Orthorhombic Ta2WSi6 from first principles

Ta2WSi6 was built from Ta2NbSi6 (C222; itself made from TaSi2 by substitution) by replacing Nb by W.

How was it computed?
The geometry is from PBEsol (VASP, 500 eV cutoff) under symmetry constraints. Values from the machine-learned potential PET-OMat-S and PBE (GPAW) follow a separate relaxation.

Computing times, on virtual CPUs of a shared server
Method | k-points | One run
PBEsol (VASP) | 7×7×5 | not given
PBE (GPAW) | 7×7×5 | 2.9 min on 2 CPUs
r2SCAN+rVV10 (VASP) | 7×7×5 | not given
PET-OMat-S | n/a | under 1 s on 1 CPU
One run is the wall time to compute the 9-atom cell from scratch, at fixed geometry with those k-points, plus any analysis of its bands, orbitals and charges, which differs between methods.

The density of states is a broadened average over interpolated bands, and can be 20% or more from the value at the Fermi level itself.

Where are the atoms?
The crystal is orthorhombic (C222). Its primitive cell in extended XYZ format, in Å:
9
Lattice="-4.1075 2.3493 0 4.1075 2.3493 0 0 0 -6.5215" pbc="T T T"
Si -0.647 1.131 -4.359
Si 0.647 1.131 -2.162
Si 2.785 2.349 0
Si 0.647 3.568 -4.359
Si -0.647 3.568 -2.162
Si -2.785 2.349 0
W 0 2.349 0
Ta -2.054 1.175 -2.18
Ta 2.054 1.175 -4.342

What does the calculation predict?
Property | PBEsol | PET-OMat-S | PBE
Formation energy (eV/atom) | −0.507 | −0.401 | −0.400
Volume per atom (Å³) | 13.98 | 14.33 | 14.35
Bulk modulus (GPa) | n/a | 195 | n/a
Density of states at E_F (states/eV per atom) | 0.30 | n/a | 0.29

It has no band gap in PBEsol, and the states at the Fermi level are mainly Ta d and W d.

What is known of its stability?
At 0 K, PET-OMat-S finds no imaginary vibration in a supercell of 72 atoms.